Relaxed structures: InSnSb

Films of InSnSb with (11-20) faces were cut to different thicknesses. Each has the bulk's composition, and bare surfaces. Indices refer to the conventional cell of the ordered crystal (R3m). The in-plane lattice was held at the bulk's, and all atoms relaxed.

InSnSb (R3m), relaxed in r2SCAN+SOC:
{"group": "R3m", "cell": {"a": 4.285, "c": 33.724}, "sites": [["In", "3a", 0, 0, 0.0008], ["In", "3a", 0, 0, 0.8358], ["Sb", "3a", 0, 0, 0.4464], ["Sb", "3a", 0, 0, 0.6105], ["Sn", "3a", 0, 0, 0.2285], ["Sn", "3a", 0, 0, 0.7292]]}

The (11-20) surface of InSnSb (R3m), 4.2 Å film, relaxed in r2SCAN:
12
Lattice="11.5117 -0.0005 0 -1.5965 7.2523 0 0 0 15.1161" pbc="T T F"
Sb 8.925 0.522 6.076
Sn 7.602 4.803 6.211
Sb 3.861 0.362 6.346
In 10.27 3.198 6.801
Sn 1.68 1.828 7.53
In 4.813 6.335 7.529
In 5.611 2.709 7.587
Sn 0.881 5.454 7.586
In 9.472 6.824 8.315
Sb 3.063 3.988 8.77
Sn 8.4 1.177 8.906
Sb 8.127 4.148 9.04

The (11-20) surface of InSnSb (R3m), 4.2 Å film, relaxed in PBEsol:
12
Lattice="11.3664 0.0001 0 -1.5759 7.159 0 0 0 15.1161" pbc="T T F"
Sb 8.601 0.655 6.091
Sn 7.522 4.844 6.148
Sb 3.914 0.242 6.385
In 10.088 3.202 6.886
Sn 1.694 1.722 7.445
In 5.653 2.589 7.384
Sn 0.906 5.301 7.672
In 4.865 6.168 7.732
In 9.3 6.781 8.231
Sb 3.126 3.821 8.732
Sn 8.31 1.264 8.969
Sb 7.813 4.234 9.025

The (11-20) surface of InSnSb (R3m), 4.2 Å film, relaxed in r2SCAN+SOC:
12
Lattice="11.5099 0.0002 0 -1.5958 7.2492 0 0 0 15.1161" pbc="T T F"
Sb 8.93 0.523 6.076
Sn 7.602 4.801 6.214
Sb 3.859 0.355 6.339
In 10.27 3.205 6.796
Sn 1.677 1.822 7.527
In 4.808 6.339 7.542
In 5.606 2.715 7.574
Sn 0.88 5.446 7.589
In 9.472 6.83 8.32
Sb 3.062 3.979 8.777
Sn 8.399 1.176 8.902
Sb 8.132 4.148 9.04

The (11-20) surface of InSnSb (R3m), 6.3 Å film, relaxed in r2SCAN:
18
Lattice="11.5117 -0.0005 0 -1.5965 7.2523 0 0 0 17.2323" pbc="T T F"
Sb 2.321 6.761 6.312
Sb 9.351 0.755 6.362
In 5.511 2.218 6.508
In -0.637 3.458 6.541
Sn 6.362 5.455 6.909
Sn 1.896 1.466 7.008
In 11.124 0.165 8.616
Sn 7.866 1.725 8.616
Sb 3.487 3.285 8.616
Sb 8.568 4.603 8.616
Sn 1.257 5.231 8.616
In 4.126 6.79 8.616
Sn 1.896 1.466 10.225
Sn 6.362 5.455 10.323
In 5.511 2.218 10.724
In -0.637 3.458 10.691
Sb 9.351 0.755 10.871
Sb 2.321 6.761 10.921

The (11-20) surface of InSnSb (R3m), 6.3 Å film, relaxed in PBEsol:
18
Lattice="11.3664 0.0001 0 -1.5759 7.159 0 0 0 17.2323" pbc="T T F"
Sb 2.357 6.763 6.285
Sb 9.373 0.653 6.361
In 5.413 2.237 6.723
In -0.594 3.259 6.908
Sn 6.212 5.319 6.875
Sn 1.925 1.548 6.996
In 11.098 0.014 8.616
Sn 7.821 1.535 8.616
Sb 3.369 3.481 8.616
Sb 8.339 4.411 8.616
Sn 0.896 5.595 8.616
In 4.057 6.642 8.616
Sn 1.925 1.548 10.236
In -0.594 3.259 10.324
Sn 6.212 5.319 10.358
In 5.413 2.237 10.509
Sb 9.373 0.653 10.871
Sb 2.357 6.763 10.947

The (11-20) surface of InSnSb (R3m), 6.3 Å film, relaxed in r2SCAN+SOC:
18
Lattice="11.5099 0.0002 0 -1.5958 7.2492 0 0 0 17.2323" pbc="T T F"
Sb 2.328 6.761 6.31
Sb 9.346 0.76 6.362
In 5.504 2.22 6.517
In -0.628 3.446 6.554
Sn 6.363 5.452 6.908
Sn 1.895 1.461 7.007
In 11.119 0.168 8.616
Sn 7.858 1.728 8.616
Sb 3.478 3.284 8.616
Sb 8.568 4.601 8.616
Sn 1.253 5.239 8.616
In 4.131 6.784 8.616
Sn 1.895 1.461 10.225
Sn 6.363 5.452 10.324
In 5.504 2.22 10.715
In -0.628 3.446 10.679
Sb 9.346 0.76 10.87
Sb 2.328 6.761 10.922

The (11-20) surface of InSnSb (R3m), 8.5 Å film, relaxed in r2SCAN:
24
Lattice="11.5117 -0.0005 0 -1.5965 7.2523 0 0 0 19.3484" pbc="T T F"
Sb 2.612 7.052 5.924
Sb 9.549 0.864 6.426
Sn 6.351 5.337 6.42
Sn 1.993 1.539 6.837
In 5.301 2.411 6.827
In -0.599 3.09 8.037
Sn 1.113 5.824 8.109
In 4.333 6.211 8.345
In 9.829 6.979 8.309
Sb 8.216 4.435 8.433
Sn 7.652 1.498 8.466
Sb 3.247 3.364 8.858
Sb 2.449 6.99 10.49
Sb 9.015 0.809 10.915
Sn 6.854 5.124 10.882
In 5.131 2.585 11.003
In 10.628 3.353 11.04
Sn 1.911 2.197 11.239
In -1.397 6.716 11.311
Sn 1.195 5.165 12.512
In 4.502 6.037 12.522
Sn 7.149 1.711 12.929
Sb 8.75 4.491 12.923
Sb 3.41 3.426 13.424

The (11-20) surface of InSnSb (R3m), 8.5 Å film, relaxed in PBEsol:
24
Lattice="11.3664 0.0001 0 -1.5759 7.159 0 0 0 19.3484" pbc="T T F"
Sb 2.754 6.857 6.092
Sb 9.298 0.795 6.409
Sn 6.152 5.339 6.551
Sn 1.956 1.416 6.698
In 5.275 2.375 6.83
In -0.48 3.043 7.952
Sn 1.051 5.788 8.221
Sb 8.232 4.401 8.375
In 9.633 7.027 8.387
Sn 7.566 1.492 8.575
Sb 3.09 3.334 8.696
In 4.32 6.114 8.686
In 5.108 2.534 10.662
Sb 2.302 6.914 10.652
Sn 6.778 5.071 10.774
Sb 9.02 0.821 10.973
In 10.421 3.448 10.961
Sn 1.839 2.209 11.127
In -1.268 6.623 11.396
In 4.487 5.955 12.518
Sn 1.168 4.995 12.65
Sn 6.94 1.76 12.797
Sb 8.51 4.374 12.939
Sb 3.542 3.277 13.256

The (11-20) surface of InSnSb (R3m), 8.5 Å film, relaxed in r2SCAN+SOC:
24
Lattice="11.5099 0.0002 0 -1.5958 7.2492 0 0 0 19.3484" pbc="T T F"
Sb 2.627 7.043 5.924
Sb 9.543 0.861 6.43
Sn 6.345 5.327 6.422
Sn 1.996 1.534 6.824
In 5.3 2.409 6.822
In -0.591 3.102 8.024
Sn 1.103 5.834 8.102
In 9.824 6.994 8.328
Sb 8.218 4.434 8.429
In 4.333 6.197 8.357
Sn 7.649 1.496 8.471
Sb 3.245 3.355 8.851
Sb 2.447 6.98 10.497
Sb 9.016 0.81 10.919
Sn 6.851 5.121 10.878
In 5.131 2.573 10.992
In 10.622 3.369 11.021
Sn 1.901 2.209 11.246
In -1.389 6.727 11.325
Sn 1.198 5.158 12.525
In 4.502 6.034 12.526
Sn 7.143 1.703 12.927
Sb 8.745 4.485 12.918
Sb 3.424 3.419 13.425
